Relaxed structures: Pb2HfTiO6

Biaxial strain was applied to Pb2HfTiO6 in the (001) plane. Positive strain is tensile. The atoms and the rest of the lattice relaxed, so that the only stress is the imposed one.

Pb2HfTiO6 (P4mm), unstable to distortion according to a learned potential, relaxed in PBE (VASP):
{"group": "P4mm", "cell": {"a": 4.029, "c": 8.513}, "sites": [["Hf", "1b", 0.5, 0.5, 0.7134], ["O", "1b", 0.5, 0.5, 0.0051], ["O", "1b", 0.5, 0.5, 0.4833], ["O", "2c", 0, 0.5, 0.2447], ["O", "2c", 0, 0.5, 0.7633], ["Pb", "1a", 0, 0, 0.4252], ["Pb", "1a", 0, 0, 0.9517], ["Ti", "1b", 0.5, 0.5, 0.2151]]}

Pb2HfTiO6 (P4mm), -0.8% biaxial strain in the (001) plane, relaxed in PBE (VASP):
{"group": "P4mm", "cell": {"a": 3.997, "c": 8.692}, "sites": [["Hf", "1b", 0.5, 0.5, 0.71], ["O", "1b", 0.5, 0.5, 0.0079], ["O", "1b", 0.5, 0.5, 0.4857], ["O", "2c", 0, 0.5, 0.2457], ["O", "2c", 0, 0.5, 0.7648], ["Pb", "1a", 0, 0, 0.4232], ["Pb", "1a", 0, 0, 0.9494], ["Ti", "1b", 0.5, 0.5, 0.2125]]}

Pb2HfTiO6 (P4mm), +0.8% biaxial strain in the (001) plane, relaxed in PBE (VASP):
{"group": "P4mm", "cell": {"a": 4.061, "c": 8.381}, "sites": [["Hf", "1b", 0.5, 0.5, 0.7165], ["O", "1b", 0.5, 0.5, 0.0031], ["O", "1b", 0.5, 0.5, 0.4817], ["O", "2c", 0, 0.5, 0.244], ["O", "2c", 0, 0.5, 0.7618], ["Pb", "1a", 0, 0, 0.4265], ["Pb", "1a", 0, 0, 0.9529], ["Ti", "1b", 0.5, 0.5, 0.2174]]}

Pb2HfTiO6 (P4mm), +1.6% biaxial strain in the (001) plane, relaxed in PBE (VASP):
{"group": "P4mm", "cell": {"a": 4.093, "c": 8.279}, "sites": [["Hf", "1b", 0.5, 0.5, 0.7191], ["O", "1b", 0.5, 0.5, 0.0019], ["O", "1b", 0.5, 0.5, 0.4807], ["O", "2c", 0, 0.5, 0.2436], ["O", "2c", 0, 0.5, 0.7605], ["Pb", "1a", 0, 0, 0.4271], ["Pb", "1a", 0, 0, 0.9535], ["Ti", "1b", 0.5, 0.5, 0.2195]]}

Pb2HfTiO6 (P4mm), +1.6% biaxial strain in the (001) plane, other dimensions held, relaxed in PBE (VASP):
{"group": "P4mm", "cell": {"a": 4.093, "c": 8.513}, "sites": [["Hf", "1b", 0.5, 0.5, 0.7152], ["O", "1b", 0.5, 0.5, 0.0068], ["O", "1b", 0.5, 0.5, 0.4857], ["O", "2c", 0, 0.5, 0.2453], ["O", "2c", 0, 0.5, 0.7629], ["Pb", "1a", 0, 0, 0.4218], ["Pb", "1a", 0, 0, 0.9477], ["Ti", "1b", 0.5, 0.5, 0.2162]]}
